Relaxed structures: MgZnW2O8

Biaxial strain was applied to MgZnW2O8 in the (001) plane. Positive strain is tensile. Indices refer to the conventional cell of the ordered crystal (P2). The atoms and the rest of the lattice relaxed, so that the only stress is the imposed one.

MgZnW2O8 (P2), -2% biaxial strain in the (001) plane, relaxed in PBE (VASP):
{"group": "P2", "cell": {"a": 4.644, "b": 5.665, "c": 5.057, "beta": 90.63}, "sites": [["Mg", "1d", 0.5, 0.6671, 0.5], ["O", "2e", 0.2179, 0.8915, 0.687], ["O", "2e", 0.2185, 0.1092, 0.1863], ["O", "2e", 0.2583, 0.379, 0.6467], ["O", "2e", 0.2586, 0.6243, 0.1521], ["W", "1a", 0, 0.8215, 0], ["W", "1b", 0, 0.1775, 0.5], ["Zn", "1c", 0.5, 0.326, 0]]}

MgZnW2O8 (P2), -1% biaxial strain in the (001) plane, relaxed in PBE (VASP):
{"group": "P2", "cell": {"a": 4.691, "b": 5.723, "c": 5.019, "beta": 90.61}, "sites": [["Mg", "1d", 0.5, 0.6681, 0.5], ["O", "2e", 0.2163, 0.8925, 0.6862], ["O", "2e", 0.217, 0.1086, 0.1856], ["O", "2e", 0.2576, 0.3778, 0.6472], ["O", "2e", 0.2577, 0.6257, 0.152], ["W", "1a", 0, 0.8206, 0], ["W", "1b", 0, 0.1786, 0.5], ["Zn", "1c", 0.5, 0.3237, 0]]}

MgZnW2O8 (P2), +2% biaxial strain in the (001) plane, other dimensions held, relaxed in PBE (VASP):
{"group": "P2", "cell": {"a": 4.833, "b": 5.896, "c": 4.982, "beta": 90.66}, "sites": [["Mg", "1d", 0.5, 0.6723, 0.5], ["O", "2e", 0.2109, 0.8951, 0.6862], ["O", "2e", 0.2121, 0.1084, 0.1859], ["O", "2e", 0.2539, 0.6329, 0.1526], ["O", "2e", 0.2551, 0.3717, 0.6485], ["W", "1a", 0, 0.8202, 0], ["W", "1b", 0, 0.18, 0.5], ["Zn", "1c", 0.5, 0.3112, 0]]}
